Relaxed structures: Mg2Zn4Se3Te3

One point defect at a time was put into Mg2Zn4Se3Te3: Se vacancy (site 2 of 3); Te-on-Se antisite (site 3 of 3). The perfect cell has 36 atoms. Its lattice was held, and the atoms relaxed.

Mg2Zn4Se3Te3 (Cm), relaxed in HSE06:
{"group": "Cm", "cell": {"a": 15.774, "b": 4.251, "c": 10.143, "beta": 105.6}, "sites": [["Mg", "2a", 0.1095, 0, 0.1992], ["Mg", "2a", 0.2795, 0.5, 0.5804], ["Se", "2a", 0.0956, 0.5, 0.0523], ["Se", "2a", 0.1459, 0.5, 0.686], ["Se", "2a", 0.4373, 0.5, 0.7457], ["Te", "2a", 0.264, 0, 0.4049], ["Te", "2a", 0.3192, 0, 0.007], ["Te", "2a", 0.4884, 0.5, 0.3533], ["Zn", "2a", 0.0564, 0, 0.6244], ["Zn", "2a", 0.2152, 0.5, 0.9352], ["Zn", "2a", 0.3888, 0, 0.2789], ["Zn", "2a", 0.4501, 0, 0.8827]]}

Mg2Zn4Se3Te3 (Cm), relaxed in PBEsol:
{"group": "Cm", "cell": {"a": 15.64, "b": 4.206, "c": 10.053, "beta": 105.73}, "sites": [["Mg", "2a", 0.1091, 0, 0.1984], ["Mg", "2a", 0.2793, 0.5, 0.5817], ["Se", "2a", 0.0959, 0.5, 0.0499], ["Se", "2a", 0.1446, 0.5, 0.6863], ["Se", "2a", 0.4381, 0.5, 0.7472], ["Te", "2a", 0.2646, 0, 0.404], ["Te", "2a", 0.3196, 0, 0.0069], ["Te", "2a", 0.4883, 0.5, 0.3544], ["Zn", "2a", 0.0558, 0, 0.6252], ["Zn", "2a", 0.2158, 0.5, 0.9348], ["Zn", "2a", 0.3891, 0, 0.2785], ["Zn", "2a", 0.4499, 0, 0.8828]]}

Mg2Zn4Se3Te3 (Cm), relaxed in r2SCAN+D4:
{"group": "Cm", "cell": {"a": 15.671, "b": 4.216, "c": 10.066, "beta": 105.72}, "sites": [["Mg", "2a", 0.1094, 0, 0.1986], ["Mg", "2a", 0.2794, 0.5, 0.5816], ["Se", "2a", 0.0958, 0.5, 0.0512], ["Se", "2a", 0.1452, 0.5, 0.6861], ["Se", "2a", 0.4378, 0.5, 0.7464], ["Te", "2a", 0.2643, 0, 0.4048], ["Te", "2a", 0.3194, 0, 0.0066], ["Te", "2a", 0.4885, 0.5, 0.3535], ["Zn", "2a", 0.056, 0, 0.6247], ["Zn", "2a", 0.2154, 0.5, 0.9351], ["Zn", "2a", 0.3888, 0, 0.2789], ["Zn", "2a", 0.4501, 0, 0.8826]]}

A neutral Se vacancy (site 2 of 3) in Mg2Zn4Se3Te3 (Cm), 36-atom cell, relaxed in HSE06:
35
Lattice="-7.8867 6.3758 -0.0074 7.8867 6.3758 0.0074 2.7366 0 -9.7671" pbc="T T T"
Te 7.738 4.321 -9.681
Te -0.08 6.376 -9.688
Te 7.738 8.431 -9.681
Se 4.293 6.376 -9.421
Se 4.139 2.135 -9.208
Se 4.139 10.617 -9.208
Mg 4.02 4.328 -7.867
Mg 4.02 8.424 -7.867
Mg -3.966 6.376 -7.8
Zn 0.166 2.082 -7.041
Zn 0.224 6.376 -7.02
Zn 0.166 10.67 -7.041
Te 1.613 4.233 -6.352
Te 1.613 8.518 -6.352
Te 9.481 6.376 -6.267
Te -2.078 6.376 -5.796
Te 5.757 4.366 -5.714
Te 5.757 8.385 -5.714
Mg -2.321 4.215 -4.132
Mg -2.321 8.537 -4.132
Zn 1.688 3.805 -3.784
Mg 5.296 6.376 -3.757
Zn 1.688 8.947 -3.784
Zn -6 6.376 -3.629
Se 3.202 2.064 -3.007
Se 3.202 10.687 -3.007
Se -0.309 4.218 -2.465
Se -0.309 8.534 -2.465
Se 7.598 6.376 -2.422
Zn 3.703 6.376 -1.46
Zn -0.476 2.104 -1.053
Zn -0.389 6.376 -1.094
Zn -0.476 10.647 -1.053
Zn -4.257 4.214 -0.55
Zn -4.257 8.537 -0.55

A neutral Se vacancy (site 2 of 3) in Mg2Zn4Se3Te3 (Cm), 36-atom cell, relaxed in PBEsol:
35
Lattice="-7.8198 6.3089 0.001 7.8198 6.3089 -0.001 2.7237 0 -9.6766" pbc="T T T"
Te 7.681 4.291 -9.603
Te -0.054 6.309 -9.598
Te 7.681 8.327 -9.603
Se 4.299 6.309 -9.373
Se 4.125 2.11 -9.156
Se 4.125 10.507 -9.156
Mg 4.004 4.278 -7.804
Mg 4.004 8.34 -7.804
Mg -3.931 6.309 -7.735
Zn 0.167 2.059 -6.969
Zn 0.248 6.309 -6.959
Zn 0.167 10.559 -6.969
Te 1.607 4.182 -6.292
Te 1.607 8.436 -6.292
Te 9.401 6.309 -6.21
Te -2.035 6.309 -5.76
Te 5.721 4.344 -5.656
Te 5.721 8.274 -5.656
Mg -2.295 4.173 -4.086
Mg -2.295 8.445 -4.086
Zn 1.699 3.796 -3.733
Mg 5.165 6.309 -3.675
Zn 1.699 8.822 -3.733
Zn -5.969 6.309 -3.584
Se 3.167 2.033 -2.977
Se 3.167 10.585 -2.977
Se -0.289 4.177 -2.426
Se 7.513 6.309 -2.414
Se -0.289 8.441 -2.426
Zn 3.616 6.309 -1.399
Zn -0.473 2.078 -1.053
Zn -0.385 6.309 -1.089
Zn -0.473 10.54 -1.053
Zn -4.205 4.171 -0.548
Zn -4.205 8.447 -0.548

A neutral Se vacancy (site 2 of 3) in Mg2Zn4Se3Te3 (Cm), 36-atom cell, relaxed in r2SCAN:
35
Lattice="-7.8647 6.3497 -0.0009 7.8647 6.3497 0.0009 2.737 0 -9.7281" pbc="T T T"
Te 7.728 4.306 -9.651
Te 7.728 8.393 -9.651
Te -0.066 6.35 -9.65
Se 4.299 6.35 -9.401
Se 4.142 2.126 -9.184
Se 4.142 10.574 -9.184
Mg 4.016 4.31 -7.843
Mg -3.951 6.35 -7.771
Mg 4.016 8.389 -7.843
Zn 0.169 2.075 -7.01
Zn 0.232 6.35 -6.991
Zn 0.169 10.625 -7.01
Te 1.613 4.216 -6.322
Te 1.613 8.483 -6.322
Te 9.456 6.35 -6.247
Te -2.06 6.35 -5.776
Te 5.75 4.348 -5.692
Te 5.75 8.352 -5.692
Mg -2.314 4.202 -4.102
Mg -2.314 8.498 -4.102
Zn 1.683 3.788 -3.763
Zn 1.683 8.912 -3.763
Mg 5.273 6.35 -3.733
Zn -5.992 6.35 -3.607
Se 3.187 2.052 -2.993
Se 3.187 10.647 -2.993
Se -0.299 4.201 -2.447
Se 7.578 6.35 -2.413
Se -0.299 8.498 -2.447
Zn 3.671 6.35 -1.473
Zn -0.386 6.35 -1.088
Zn -0.473 2.097 -1.047
Zn -0.473 10.603 -1.047
Zn -4.239 4.197 -0.545
Zn -4.239 8.503 -0.545

A neutral Se vacancy (site 2 of 3) in Mg2Zn4Se3Te3 (Cm), 36-atom cell, relaxed in r2SCAN+D4:
35
Lattice="-7.8355 6.3243 -0.0001 7.8355 6.3243 0.0001 2.7277 0 -9.6893" pbc="T T T"
Te 7.694 4.296 -9.619
Te -0.063 6.324 -9.611
Te 7.694 8.352 -9.619
Se 4.289 6.324 -9.366
Se 4.126 2.116 -9.15
Se 4.126 10.533 -9.15
Mg 4.005 4.291 -7.812
Mg 4.005 8.358 -7.812
Mg -3.936 6.324 -7.74
Zn 0.167 2.066 -6.982
Zn 0.236 6.324 -6.964
Zn 0.167 10.582 -6.982
Te 1.613 4.199 -6.298
Te 1.613 8.45 -6.298
Te 9.423 6.324 -6.224
Te -2.05 6.324 -5.754
Te 5.728 4.331 -5.665
Te 5.728 8.317 -5.665
Mg -2.302 4.188 -4.081
Mg -2.302 8.46 -4.081
Zn 1.702 3.803 -3.739
Mg 5.229 6.324 -3.714
Zn 1.702 8.846 -3.739
Zn -5.974 6.324 -3.594
Se 3.177 2.043 -2.981
Se 3.177 10.605 -2.981
Se -0.29 4.189 -2.436
Se 7.54 6.324 -2.412
Se -0.29 8.459 -2.436
Zn 3.62 6.324 -1.466
Zn -0.388 6.324 -1.086
Zn -0.473 2.088 -1.048
Zn -0.473 10.561 -1.048
Zn -4.222 4.18 -0.543
Zn -4.222 8.468 -0.543

A neutral Te-on-Se antisite (site 3 of 3) in Mg2Zn4Se3Te3 (Cm), 36-atom cell, relaxed in HSE06:
36
Lattice="-7.8867 6.3758 -0.0074 7.8867 6.3758 0.0074 2.7366 0 -9.7671" pbc="T T T"
Te 7.735 4.236 -9.671
Te -0.138 6.376 -9.693
Te 7.735 8.515 -9.671
Se 4.111 2.143 -9.24
Se 4.104 6.376 -9.248
Se 4.111 10.608 -9.24
Mg -3.945 6.376 -7.851
Mg 3.912 4.255 -7.818
Mg 3.912 8.497 -7.818
Zn 0.228 2.122 -7.037
Zn 0.211 6.376 -7.036
Zn 0.228 10.63 -7.037
Te 9.503 6.376 -6.35
Te 1.584 4.253 -6.308
Te 1.584 8.499 -6.308
Te 5.791 4.23 -5.836
Te -2.099 6.376 -5.809
Te 5.791 8.522 -5.836
Mg 5.399 6.376 -4.209
Mg -2.306 4.242 -4.101
Mg -2.306 8.51 -4.101
Zn 1.908 4.24 -3.662
Zn -5.839 6.376 -3.745
Zn 1.908 8.511 -3.662
Se 3.2 2.145 -3.067
Se 3.2 10.607 -3.067
Se 3.108 6.376 -3.044
Se -0.292 4.275 -2.475
Te 7.584 6.376 -2.514
Se -0.292 8.477 -2.475
Zn -0.485 2.214 -1.086
Zn -0.465 6.376 -1.136
Zn -0.485 10.538 -1.086
Zn -4.319 4.254 -0.634
Zn 3.585 6.376 -0.618
Zn -4.319 8.498 -0.634

A neutral Te-on-Se antisite (site 3 of 3) in Mg2Zn4Se3Te3 (Cm), 36-atom cell, relaxed in PBEsol:
36
Lattice="-7.8198 6.3089 0.001 7.8198 6.3089 -0.001 2.7237 0 -9.6766" pbc="T T T"
Te 7.689 4.191 -9.586
Te -0.119 6.309 -9.598
Te 7.689 8.426 -9.586
Se 4.096 2.12 -9.183
Se 4.092 6.309 -9.186
Se 4.096 10.497 -9.183
Mg 3.881 4.21 -7.756
Mg -3.901 6.309 -7.783
Mg 3.881 8.408 -7.756
Zn 0.243 2.099 -6.973
Zn 0.219 6.309 -6.968
Zn 0.243 10.518 -6.973
Te 9.43 6.309 -6.292
Te 1.573 4.21 -6.236
Te 1.573 8.408 -6.236
Te 5.764 4.181 -5.799
Te -2.065 6.309 -5.756
Te 5.764 8.437 -5.799
Mg 5.335 6.309 -4.178
Mg -2.289 4.195 -4.044
Mg -2.289 8.423 -4.044
Zn -5.796 6.309 -3.697
Zn 1.883 4.195 -3.619
Zn 1.883 8.423 -3.619
Se 3.154 2.122 -3.037
Se 3.058 6.309 -3.008
Se 3.154 10.495 -3.037
Te 7.519 6.309 -2.501
Se -0.279 4.23 -2.433
Se -0.279 8.388 -2.433
Zn -0.484 2.185 -1.077
Zn -0.463 6.309 -1.119
Zn -0.484 10.433 -1.077
Zn -4.27 4.21 -0.626
Zn 3.568 6.309 -0.616
Zn -4.27 8.408 -0.626

A neutral Te-on-Se antisite (site 3 of 3) in Mg2Zn4Se3Te3 (Cm), 36-atom cell, relaxed in r2SCAN:
36
Lattice="-7.8647 6.3497 -0.0009 7.8647 6.3497 0.0009 2.737 0 -9.7281" pbc="T T T"
Te -0.126 6.35 -9.654
Te 7.726 4.219 -9.638
Te 7.726 8.481 -9.638
Se 4.113 2.135 -9.216
Se 4.105 6.35 -9.223
Se 4.113 10.565 -9.216
Mg 3.905 4.237 -7.795
Mg -3.925 6.35 -7.822
Mg 3.905 8.462 -7.795
Zn 0.235 2.113 -7.007
Zn 0.216 6.35 -7.004
Zn 0.235 10.587 -7.007
Te 1.583 4.235 -6.278
Te 9.483 6.35 -6.33
Te 1.583 8.464 -6.278
Te 5.786 4.211 -5.821
Te -2.082 6.35 -5.784
Te 5.786 8.488 -5.821
Mg 5.377 6.35 -4.196
Mg -2.3 4.223 -4.073
Mg -2.3 8.476 -4.073
Zn -5.826 6.35 -3.721
Zn 1.898 4.222 -3.642
Zn 1.898 8.477 -3.642
Se 3.185 2.137 -3.054
Se 3.185 10.563 -3.054
Se 3.091 6.35 -3.03
Se -0.284 4.257 -2.456
Te 7.566 6.35 -2.509
Se -0.284 8.442 -2.456
Zn -0.483 2.202 -1.081
Zn -0.463 6.35 -1.129
Zn -0.483 10.497 -1.081
Zn -4.303 4.236 -0.628
Zn 3.579 6.35 -0.618
Zn -4.303 8.463 -0.628

A neutral Te-on-Se antisite (site 3 of 3) in Mg2Zn4Se3Te3 (Cm), 36-atom cell, relaxed in r2SCAN+D4:
36
Lattice="-7.8355 6.3243 -0.0001 7.8355 6.3243 0.0001 2.7277 0 -9.6893" pbc="T T T"
Te 7.699 4.202 -9.601
Te -0.124 6.324 -9.616
Te 7.699 8.447 -9.601
Se 4.099 2.126 -9.179
Se 4.091 6.324 -9.186
Se 4.099 10.522 -9.179
Mg 3.891 4.221 -7.764
Mg -3.908 6.324 -7.79
Mg 3.891 8.428 -7.764
Zn 0.235 2.104 -6.98
Zn 0.216 6.324 -6.977
Zn 0.235 10.545 -6.98
Te 1.579 4.219 -6.254
Te 9.45 6.324 -6.307
Te 1.579 8.43 -6.254
Te 5.765 4.194 -5.797
Te -2.074 6.324 -5.758
Te 5.765 8.455 -5.797
Mg 5.354 6.324 -4.177
Mg -2.291 4.206 -4.053
Mg -2.291 8.443 -4.053
Zn -5.803 6.324 -3.707
Zn 1.892 4.205 -3.629
Zn 1.892 8.444 -3.629
Se 3.172 2.128 -3.044
Se 3.077 6.324 -3.018
Se 3.172 10.52 -3.044
Te 7.538 6.324 -2.502
Se -0.282 4.24 -2.446
Se -0.282 8.409 -2.446
Zn -0.482 2.193 -1.077
Zn -0.462 6.324 -1.125
Zn -0.482 10.455 -1.077
Zn -4.287 4.22 -0.625
Zn 3.566 6.324 -0.615
Zn -4.287 8.429 -0.625
